Relaxed structures: Yb2Sn

One point defect at a time was put into Yb2Sn: Sn-on-Yb antisite (11-fold site); Xe interstitial. The perfect cell has 36 atoms. Its lattice was held, and the atoms relaxed.

Yb2Sn (P63/mmc), relaxed in r2SCAN (VASP):
{"group": "P6_3/mmc", "cell": {"a": 5.279, "c": 6.976}, "sites": [["Sn", "2d", "1/3", "2/3", 0.75], ["Yb", "2a", 0, 0, 0], ["Yb", "2c", "1/3", "2/3", 0.25]]}

Yb2Sn (P63/mmc), relaxed in PBEsol (VASP):
{"group": "P6_3/mmc", "cell": {"a": 5.246, "c": 6.844}, "sites": [["Sn", "2c", "1/3", "2/3", 0.25], ["Yb", "2a", 0, 0, 0], ["Yb", "2d", "1/3", "2/3", 0.75]]}

A neutral Sn-on-Yb antisite (11-fold site) in Yb2Sn (P63/mmc), 36-atom cell, relaxed in r2SCAN (VASP):
{"group": "P-62m", "cell": {"a": 9.144, "c": 13.951}, "sites": [["Sn", "1a", 0, 0, 0], ["Sn", "2e", 0, 0, 0.2531], ["Sn", "3f", 0, 0.3301, 0], ["Sn", "3g", 0, "1/3", 0.5], ["Sn", "4h", "1/3", "2/3", 0.2494], ["Yb", "1b", 0, 0, 0.5], ["Yb", "2c", "1/3", "2/3", 0], ["Yb", "2d", "1/3", "2/3", 0.5], ["Yb", "6i", 0, 0.3379, 0.2523], ["Yb", "6i", 0, 0.6671, 0.3745], ["Yb", "6i", 0, 0.6828, 0.1236]]}

A neutral Sn-on-Yb antisite (11-fold site) in Yb2Sn (P63/mmc), 36-atom cell, relaxed in PBEsol (VASP):
{"group": "P-62m", "cell": {"a": 9.087, "c": 13.688}, "sites": [["Sn", "1a", 0, 0, 0], ["Sn", "2e", 0, 0, 0.2523], ["Sn", "3f", 0, 0.3293, 0], ["Sn", "3g", 0, 0.3334, 0.5], ["Sn", "4h", "1/3", "2/3", 0.2491], ["Yb", "1b", 0, 0, 0.5], ["Yb", "2c", "1/3", "2/3", 0], ["Yb", "2d", "1/3", "2/3", 0.5], ["Yb", "6i", 0, 0.3375, 0.2525], ["Yb", "6i", 0, 0.667, 0.3745], ["Yb", "6i", 0, 0.6814, 0.1238]]}

A neutral Xe interstitial in Yb2Sn (P63/mmc), 36-atom cell, relaxed in r2SCAN (VASP):
37
Lattice="0 9.144 0 -7.9189 -4.572 0 0 0 13.9513" pbc="T T T"
Sn -2.505 1.602 1.237
Yb -2.908 -1.45 1.646
Yb -5.349 2.778 1.646
Sn -5.354 5.782 1.578
Sn -0.309 6.188 1.578
Yb -7.859 -1.489 1.73
Xe -5.493 -0.123 3.285
Yb -7.883 4.458 3.394
Yb -2.72 4.66 3.394
Yb -2.938 1.352 3.977
Yb -5.332 -2.898 4.965
Yb -7.816 1.404 4.965
Sn -0.371 2.834 5.279
Sn -5.18 3.149 5.3
Sn -2.503 7.656 5.3
Yb -2.785 1.44 6.544
Yb -5.633 -0.204 6.948
Yb -7.745 4.438 6.896
Yb -2.669 4.79 6.896
Sn -5.34 -3.054 8.683
Sn -0.035 6.046 8.683
Yb -2.68 -1.526 8.768
Yb -5.301 3.014 8.768
Yb -0.116 2.981 8.795
Sn -2.704 1.487 9.295
Yb -5.378 -0.057 10.43
Yb -2.705 4.584 10.449
Yb -0.022 9.082 10.449
Sn -2.739 -1.553 12.137
Sn -5.354 2.976 12.137
Sn -0.017 3.038 12.15
Yb -2.674 1.504 12.246
Yb -5.347 6.03 12.176
Yb -0.091 6.07 12.176
Yb -5.385 -0.061 13.819
Yb -2.714 4.58 13.909
Yb -0.03 9.075 13.909

A neutral Xe interstitial in Yb2Sn (P63/mmc), 36-atom cell, relaxed in PBEsol (VASP):
37
Lattice="0 9.087 0 -7.8695 -4.5435 0 0 0 13.6882" pbc="T T T"
Sn -2.484 1.595 1.21
Sn -5.323 5.749 1.547
Sn -0.305 6.146 1.547
Yb -7.813 -1.482 1.712
Yb -2.891 -1.438 1.654
Yb -5.314 2.759 1.654
Xe -5.47 -0.129 3.221
Yb -7.85 4.44 3.335
Yb -2.703 4.613 3.335
Yb -2.939 1.332 3.906
Yb -5.303 -2.889 4.888
Yb -7.777 1.395 4.888
Sn -0.371 2.815 5.166
Sn -5.152 3.118 5.194
Sn -2.499 7.61 5.194
Yb -2.759 1.436 6.432
Yb -5.569 -0.186 6.789
Yb -7.71 4.414 6.763
Yb -2.656 4.746 6.763
Sn -5.304 -3.037 8.513
Sn -0.035 6.012 8.513
Yb -2.665 -1.51 8.581
Yb -5.264 2.991 8.581
Yb -0.112 2.965 8.592
Sn -2.678 1.483 9.151
Yb -5.344 -0.056 10.223
Yb -2.682 4.561 10.245
Yb -0.015 9.027 10.245
Sn -2.714 -1.534 11.91
Sn -5.308 2.96 11.91
Sn -0.026 3.014 11.918
Yb -5.311 5.999 11.932
Yb -0.084 6.032 11.932
Yb -2.658 1.494 12.03
Yb -5.349 -0.059 13.573
Yb -2.699 4.563 13.648
Yb -0.021 9.012 13.648
